Relaxed structures: MgAl2Se4

In MgAl2Se4, every Mg atom was replaced by Cu or Zn. Each began in the structure of MgAl2Se4, and the atoms and the lattice relaxed within its symmetry.

MgAl2Se4 (R-3m), relaxed in r2SCAN+D3(BJ) (VASP):
{"group": "R-3m", "cell": {"a": 3.865, "c": 38.584}, "sites": [["Al", "6c", 0, 0, 0.2371], ["Mg", "3a", 0, 0, 0], ["Se", "6c", 0, 0, 0.1234], ["Se", "6c", 0, 0, 0.2963]]}

MgAl2Se4 (R-3m), relaxed in LDA (SIESTA):
{"group": "R-3m", "cell": {"a": 3.857, "c": 38.15}, "sites": [["Al", "6c", 0, 0, 0.2361], ["Mg", "3a", 0, 0, 0], ["Se", "6c", 0, 0, 0.1254], ["Se", "6c", 0, 0, 0.2962]]}

CuAl2Se4 (R-3m), relaxed in rev-vdW-DF2 (VASP) (doubtful: two programs disagree under rev-vdW-DF2):
{"group": "R-3m", "cell": {"a": 3.792, "c": 38.614}, "sites": [["Al", "6c", 0, 0, 0.2384], ["Cu", "3a", 0, 0, 0], ["Se", "6c", 0, 0, 0.1242], ["Se", "6c", 0, 0, 0.2993]]}

CuAl2Se4 (R-3m), relaxed in LDA (SIESTA):
{"group": "R-3m", "cell": {"a": 3.74, "c": 38.15}, "sites": [["Al", "6c", 0, 0, 0.238], ["Cu", "3a", 0, 0, 0], ["Se", "6c", 0, 0, 0.1252], ["Se", "6c", 0, 0, 0.2993]]}

ZnAl2Se4 (R-3m), relaxed in LDA (SIESTA):
{"group": "R-3m", "cell": {"a": 3.814, "c": 37.937}, "sites": [["Al", "6c", 0, 0, 0.2371], ["Se", "6c", 0, 0, 0.1252], ["Se", "6c", 0, 0, 0.298], ["Zn", "3a", 0, 0, 0]]}
